Crystal record: Pb3S2Se (Cmcm)

This crystal was built from Pb3S2Se (Cm; itself made from PbS by substitution) by rearranging the S and Se atoms into a pattern of space group Cmcm.

How was it computed?
VASP relaxed the cell in PBE, with PBE PAW potentials (S, Se, Pb_d), a 450 eV cutoff, Gaussian smearing of 0.02 eV. That geometry also served for the hybrid HSE06@PBE (GPAW). A copy was also relaxed with the machine-learned potential PET-OMAD-S.

Computing times, on virtual CPUs of a shared server
Method | k-points | One run
PBE (VASP) | 5×5×5 | not given
HSE06@PBE (GPAW) | 3×3×3 | 21 min on 4 CPUs
PET-OMAD-S | n/a | under 1 s on 1 CPU
One run is the wall time to compute the 12-atom cell from scratch, at fixed geometry with those k-points, plus any analysis of its bands, orbitals and charges, which differs between methods.

Spin-orbit coupling is left out of the properties listed below, though the crystal holds Pb. The formation energy's elemental references include the S8 molecule.

Where are the atoms?
The crystal is orthorhombic (Cmcm). Its primitive cell in fractional coordinates:
a, b, c = 6.082, 6.082, 9.612 Å; α, β, γ = 108.44°, 90°, 90°
S 0.0305 0.7968 0.6546
S 0.5305 0.2943 0.6497
S 0.5305 0.9627 0.9864
S 0.0305 0.1285 0.3179
Se 0.0305 0.4618 0.9846
Se 0.5305 0.6294 0.3197
Pb 0.0305 0.9633 0.9875
Pb 0.5305 0.4578 0.9765
Pb 0.5305 0.7999 0.6608
Pb 0.0305 0.2913 0.6435
Pb 0.0305 0.6334 0.3278
Pb 0.5305 0.1279 0.3168

What does the calculation predict?
Band gap (eV): PBE gives 0.45, HSE06@PBE gives 0.79
Formation energy (eV/atom): PBE gives −0.546, PET-OMAD-S gives −0.537
Volume per atom (Å³): PBE gives 28.10, PET-OMAD-S gives 26.64
Bulk modulus (GPa): PET-OMAD-S gives 52

In PBE the gap is direct in this ordered cell; the valence edge is mainly Pb s, S p and Se p; the conduction edge is mainly Pb p and S s.

What is known of its stability?
At 0 K, PET-OMAD-S finds no imaginary vibration in a supercell of 48 atoms.